Relaxed structures: InAlPAs

In InAlPAs, one Al atom in 8 was replaced by Ge, Cd or Sn. All runs used one cell of 32 atoms, in which the atoms and the lattice relaxed.

InAlPAs (I212121), relaxed in r2SCAN+D3(BJ)-ATM:
{"group": "I2_12_12_1", "cell": {"a": 5.769, "b": 5.773, "c": 11.475}, "sites": [["Al", "4c", 0, 0.25, 0.1198], ["As", "4a", 0.2218, 0, 0.25], ["In", "4c", 0, 0.25, 0.6222], ["P", "4b", 0.25, 0.4742, 0]]}

Ge substituting for Al in InAlPAs (I212121), 1 in 8, relaxed in r2SCAN:
32
Lattice="-5.8289 -5.8299 0 -5.8063 5.8073 0 5.8176 0.0113 -11.5107" pbc="T T T"
P -1.449 0.154 -11.509
P 1.455 2.755 -11.509
Ge -0.008 -4.364 -10.143
In -2.912 -1.46 -10.134
In 2.906 -1.449 -10.105
Al 0.003 1.455 -10.127
As -1.331 -2.892 -8.61
As -4.492 -0.028 -8.61
As 1.287 -0.003 -8.636
As -1.282 2.912 -8.636
In -2.935 -4.385 -7.152
In -2.888 1.464 -7.152
Al -5.827 -1.475 -7.126
Al 0.004 -1.445 -7.126
P -7.278 -0.171 -5.757
P -4.352 3.057 -5.757
P -4.373 -2.77 -5.746
P -1.45 -0.15 -5.746
Al -2.912 -1.46 -4.382
In -5.815 1.443 -4.369
Al -2.9 4.358 -4.369
In 0.003 1.455 -4.334
As -1.619 -2.915 -2.89
As -10.014 -0.02 -2.863
As -4.204 -0.006 -2.89
As -1.615 2.906 -2.863
In -5.819 -1.455 -1.416
Al -8.71 1.444 -1.386
Al -2.92 1.443 -1.386
In -5.811 4.342 -1.416
P -4.336 -3.033 -0.013
P -1.487 0.112 -0.013

Ge substituting for Al in InAlPAs (I212121), 1 in 8, relaxed in PBEsol:
32
Lattice="-5.809 -5.8107 0 -5.7826 5.7844 0 5.7958 0.0132 -11.4819" pbc="T T T"
Ge -0.01 -4.348 -10.122
In -2.901 -1.456 -10.117
In 2.895 -1.443 -10.078
Al 0.003 1.449 -10.109
As -1.326 -2.889 -8.592
As -4.476 -0.023 -8.592
As 1.286 -0.002 -8.614
As -1.279 2.901 -8.614
In -2.923 -4.375 -7.132
Al -5.81 -1.469 -7.105
Al 0.007 -1.443 -7.105
In -2.879 1.463 -7.132
P -4.354 -2.767 -5.739
P -7.249 -0.163 -5.736
P -1.448 -0.145 -5.739
P -4.336 3.035 -5.736
Al -2.901 -1.456 -4.378
In -5.793 1.436 -4.352
Al -2.888 4.342 -4.361
In 0.003 1.449 -4.338
As -1.614 -2.902 -2.878
As -9.984 -0.02 -2.859
As -4.188 -0.01 -2.878
As -1.601 2.893 -2.859
In -5.799 -1.454 -1.41
Al -8.682 1.434 -1.376
Al -2.903 1.438 -1.376
In -5.786 4.326 -1.41
P -4.331 -3.021 -0.003
P -7.239 0.132 0
P -1.472 0.109 -0.003
P -4.346 2.741 0

Ge substituting for Al in InAlPAs (I212121), 1 in 8, relaxed in r2SCAN+D3(BJ)-ATM:
32
Lattice="-5.8075 -5.8087 0 -5.7819 5.7831 0 5.7947 0.0128 -11.4636" pbc="T T T"
P -1.443 0.153 -11.462
P 1.45 2.745 -11.462
Ge -0.01 -4.347 -10.105
In -2.901 -1.455 -10.096
In 2.894 -1.443 -10.062
Al 0.003 1.449 -10.087
As -1.325 -2.884 -8.576
As -4.476 -0.027 -8.576
As 1.282 -0.002 -8.6
As -1.275 2.9 -8.6
In -2.924 -4.37 -7.122
Al -5.806 -1.47 -7.097
Al 0.005 -1.441 -7.097
In -2.877 1.459 -7.122
P -4.356 -2.76 -5.725
P -7.25 -0.172 -5.731
P -1.445 -0.151 -5.725
P -4.334 3.044 -5.731
Al -2.901 -1.455 -4.365
In -5.792 1.436 -4.352
Al -2.888 4.341 -4.351
In 0.003 1.449 -4.321
As -1.614 -2.904 -2.877
As -9.976 -0.021 -2.851
As -4.187 -0.007 -2.877
As -1.607 2.894 -2.851
In -5.796 -1.451 -1.409
Al -8.676 1.436 -1.379
Al -2.907 1.437 -1.379
In -5.787 4.324 -1.409
P -4.321 -3.022 -0.01
P -1.48 0.111 -0.01

Cd substituting for Al in InAlPAs (I212121), 1 in 8, relaxed in r2SCAN:
32
Lattice="-5.8061 -5.8054 0 -5.759 5.7584 0 5.7825 0.0235 -11.7061" pbc="T T T"
P -1.436 0.146 -11.7
P 1.448 2.745 -11.7
Cd -0.018 -4.336 -10.364
In -2.897 -1.457 -10.298
In 2.885 -1.434 -10.301
Al 0.006 1.445 -10.295
As 1.28 -0.006 -8.785
As -1.269 2.897 -8.785
As -1.363 -2.851 -8.653
As -4.431 -0.064 -8.653
In -2.962 -4.358 -7.25
In -2.832 1.444 -7.25
Al -5.788 -1.507 -7.223
Al -0.006 -1.407 -7.223
P -7.25 -0.197 -5.865
P -4.304 3.041 -5.865
P -4.376 -2.786 -5.789
P -1.418 -0.129 -5.789
Al -2.897 -1.457 -4.451
In -5.777 1.422 -4.513
Al -2.874 4.325 -4.439
In 0.006 1.445 -4.342
As -1.592 -2.929 -2.988
As -4.203 0.014 -2.988
As -9.943 -0.057 -2.892
As -1.61 2.901 -2.892
In -5.768 -1.436 -1.461
In -5.785 4.28 -1.461
Al -8.629 1.425 -1.432
Al -2.924 1.419 -1.432
P -4.266 -2.978 -0.11
P -1.528 0.064 -0.11

Cd substituting for Al in InAlPAs (I212121), 1 in 8, relaxed in PBEsol:
32
Lattice="-5.7856 -5.7853 0 -5.7354 5.7351 0 5.7605 0.0251 -11.679" pbc="T T T"
P -1.432 0.136 -11.67
P 1.444 2.744 -11.67
Cd -0.019 -4.32 -10.348
In -2.887 -1.453 -10.267
In 2.874 -1.427 -10.28
Al 0.006 1.44 -10.276
As 1.279 -0.006 -8.766
As -1.266 2.886 -8.766
As -1.352 -2.853 -8.643
As -4.421 -0.052 -8.643
In -2.954 -4.34 -7.236
Al -5.765 -1.5 -7.207
Al -0.008 -1.405 -7.207
In -2.819 1.435 -7.236
P -7.224 -0.19 -5.854
P -4.285 3.02 -5.854
P -4.362 -2.782 -5.776
P -1.411 -0.123 -5.776
In -5.754 1.415 -4.506
Al -2.887 -1.453 -4.445
Al -2.861 4.308 -4.433
In 0.006 1.44 -4.33
As -1.585 -2.921 -2.98
As -4.188 0.016 -2.98
As -9.909 -0.062 -2.882
As -1.599 2.892 -2.882
In -5.745 -1.429 -1.456
In -5.764 4.259 -1.456
Al -8.598 1.416 -1.421
Al -2.911 1.413 -1.421
P -4.26 -2.967 -0.099
P -1.513 0.062 -0.099

Cd substituting for Al in InAlPAs (I212121), 1 in 8, relaxed in r2SCAN+D3(BJ)-ATM:
32
Lattice="-5.7844 -5.7839 0 -5.7374 5.737 0 5.7609 0.0235 -11.6645" pbc="T T T"
P -1.431 0.145 -11.658
P 1.443 2.735 -11.658
Cd -0.018 -4.32 -10.327
In -2.886 -1.452 -10.261
In 2.875 -1.428 -10.263
Al 0.006 1.44 -10.259
As 1.275 -0.006 -8.754
As -1.263 2.886 -8.754
As -1.358 -2.841 -8.623
As -4.415 -0.062 -8.623
In -2.952 -4.342 -7.224
Al -5.766 -1.502 -7.198
Al -0.007 -1.402 -7.198
In -2.82 1.439 -7.224
P -4.36 -2.775 -5.768
P -7.223 -0.196 -5.845
P -1.412 -0.128 -5.768
P -4.287 3.03 -5.845
In -5.755 1.417 -4.5
Al -2.886 -1.452 -4.435
Al -2.863 4.309 -4.423
In 0.006 1.44 -4.324
As -1.586 -2.919 -2.978
As -4.187 0.015 -2.978
As -9.905 -0.057 -2.88
As -1.605 2.891 -2.88
In -5.747 -1.429 -1.456
In -5.764 4.262 -1.456
Al -8.596 1.419 -1.426
Al -2.914 1.414 -1.426
P -4.251 -2.967 -0.109
P -1.522 0.063 -0.109

Sn substituting for Al in InAlPAs (I212121), 1 in 8, relaxed in r2SCAN:
32
Lattice="-5.8668 -5.8679 0 -5.8161 5.8173 0 5.8415 0.0253 -11.5454" pbc="T T T"
P -1.451 0.157 -11.539
P 1.463 2.764 -11.539
Sn -0.019 -4.382 -10.194
In -2.927 -1.473 -10.183
Al 0.006 1.461 -10.166
In 2.914 -1.448 -10.105
As 1.285 0.008 -8.658
As -1.272 2.913 -8.658
As -1.4 -2.852 -8.543
As -4.454 -0.094 -8.543
In -2.992 -4.419 -7.14
Al -5.863 -1.526 -7.118
Al 0.009 -1.42 -7.118
In -2.862 1.472 -7.14
P -7.324 -0.204 -5.778
P -4.347 3.075 -5.778
P -4.411 -2.804 -5.728
P -1.443 -0.143 -5.728
Al -2.927 -1.473 -4.397
In -5.835 1.435 -4.45
Al -2.902 4.369 -4.373
In 0.006 1.461 -4.312
As -1.615 -2.952 -2.942
As -10.051 -0.051 -2.853
As -4.239 0.006 -2.942
As -1.619 2.921 -2.853
In -5.849 -1.432 -1.455
In -5.821 4.303 -1.455
Al -8.706 1.428 -1.42
Al -2.965 1.442 -1.42
P -4.285 -2.973 -0.099
P -1.569 0.027 -0.099

Sn substituting for Al in InAlPAs (I212121), 1 in 8, relaxed in PBEsol:
32
Lattice="-5.8343 -5.8371 0 -5.81 5.8128 0 5.8221 0.0122 -11.5169" pbc="T T T"
P -1.446 0.153 -11.515
P 1.452 2.76 -11.515
In -2.914 -1.462 -10.169
Sn -0.009 -4.369 -10.135
In 2.908 -1.45 -10.091
Al 0.003 1.456 -10.143
As 1.286 0.002 -8.644
As -1.28 2.911 -8.644
As -1.407 -2.831 -8.524
As -4.421 -0.094 -8.524
In -2.976 -4.401 -7.119
Al -5.842 -1.509 -7.097
Al 0.014 -1.416 -7.097
In -2.852 1.477 -7.119
P -7.294 -0.173 -5.766
P -4.345 3.061 -5.766
P -4.392 -2.793 -5.716
P -1.437 -0.132 -5.716
Al -2.914 -1.462 -4.392
In -5.819 1.444 -4.42
Al -2.902 4.363 -4.376
In 0.003 1.456 -4.299
As -1.608 -2.934 -2.926
As -10.019 -0.031 -2.857
As -4.221 0.009 -2.926
As -1.619 2.919 -2.857
In -5.834 -1.419 -1.449
Al -8.687 1.435 -1.41
Al -2.951 1.453 -1.41
In -5.805 4.307 -1.449
P -4.287 -2.968 -0.1
P -1.542 0.044 -0.1

Sn substituting for Al in InAlPAs (I212121), 1 in 8, relaxed in r2SCAN+D3(BJ)-ATM:
32
Lattice="-5.848 -5.849 0 -5.7934 5.7945 0 5.8207 0.0272 -11.4941" pbc="T T T"
P -1.446 0.156 -11.487
P 1.459 2.755 -11.487
Sn -0.02 -4.366 -10.153
In -2.917 -1.469 -10.14
In 2.904 -1.442 -10.057
Al 0.007 1.455 -10.121
As 1.279 0.009 -8.619
As -1.265 2.902 -8.619
As -1.395 -2.844 -8.506
As -4.439 -0.094 -8.506
In -2.983 -4.404 -7.109
Al -5.843 -1.522 -7.087
Al 0.009 -1.416 -7.087
In -2.852 1.466 -7.109
P -7.298 -0.206 -5.752
P -4.329 3.062 -5.752
P -4.396 -2.795 -5.703
P -1.439 -0.143 -5.703
Al -2.917 -1.469 -4.378
In -5.814 1.428 -4.433
Al -2.89 4.353 -4.353
In 0.007 1.455 -4.294
As -1.611 -2.943 -2.928
As -4.223 0.005 -2.928
As -10.016 -0.054 -2.839
As -1.612 2.91 -2.839
In -5.829 -1.428 -1.449
Al -8.674 1.42 -1.413
Al -2.953 1.436 -1.413
In -5.799 4.284 -1.449
P -4.27 -2.962 -0.098
P -1.565 0.024 -0.098
